Relaxed structures: Sr2MnO4

One point defect at a time was put into Sr2MnO4: Mn vacancy; Cu interstitial. The perfect cell has 28 atoms. Its lattice was held, and the atoms relaxed.

Sr2MnO4 (I4/mmm), spin-polarized, relaxed in PBE (Quantum ESPRESSO):
{"group": "I4/mmm", "cell": {"a": 3.808, "c": 12.597}, "sites": [["Mn", "2a", 0, 0, 0], ["O", "4c", 0, 0.5, 0], ["O", "4e", 0, 0, 0.1559], ["Sr", "4e", 0, 0, 0.3558]]}

A neutral Mn vacancy in Sr2MnO4 (I4/mmm), 28-atom cell, spin-polarized, relaxed in PBE (Quantum ESPRESSO):
{"group": "C2/m", "cell": {"a": 10.77, "b": 10.769, "c": 6.85, "beta": 113.15}, "sites": [["Mn", "2b", 0, 0.5, 0], ["Mn", "4e", 0.25, 0.25, 0], ["O", "4i", 0.0737, 0.5, 0.3047], ["O", "4i", 0.093, 0, 0.3595], ["O", "8j", 0.1249, 0.3753, 0.0012], ["O", "8j", 0.1349, 0.1355, 0.0031], ["O", "8j", 0.1705, 0.2507, 0.688], ["Sr", "4i", 0.1717, 0, 0.7296], ["Sr", "4i", 0.184, 0.5, 0.7072], ["Sr", "8j", 0.0718, 0.2421, 0.2866]]}

A neutral Cu interstitial in Sr2MnO4 (I4/mmm), 28-atom cell, spin-polarized, relaxed in PBE (Quantum ESPRESSO):
{"group": "C2", "cell": {"a": 10.77, "b": 10.769, "c": 6.85, "beta": 113.15}, "sites": [["Cu", "2b", 0, 0.1248, 0.5], ["Mn", "2a", 0, 0.0019, 0], ["Mn", "2a", 0, 0.5039, 0], ["Mn", "4c", 0.2477, 0.2471, 0.9868], ["O", "4c", 0.0725, 0.0038, 0.3232], ["O", "4c", 0.0812, 0.5019, 0.313], ["O", "4c", 0.1221, 0.3743, 0.9823], ["O", "4c", 0.1251, 0.6265, 0.999], ["O", "4c", 0.1271, 0.1253, 0.0016], ["O", "4c", 0.1304, 0.8735, 0.0197], ["O", "4c", 0.1651, 0.2414, 0.6718], ["O", "4c", 0.1708, 0.7517, 0.692], ["Sr", "4c", 0.0689, 0.7509, 0.2883], ["Sr", "4c", 0.0837, 0.2624, 0.2704], ["Sr", "4c", 0.1774, 0.5028, 0.7076], ["Sr", "4c", 0.1938, 0.9855, 0.7368]]}
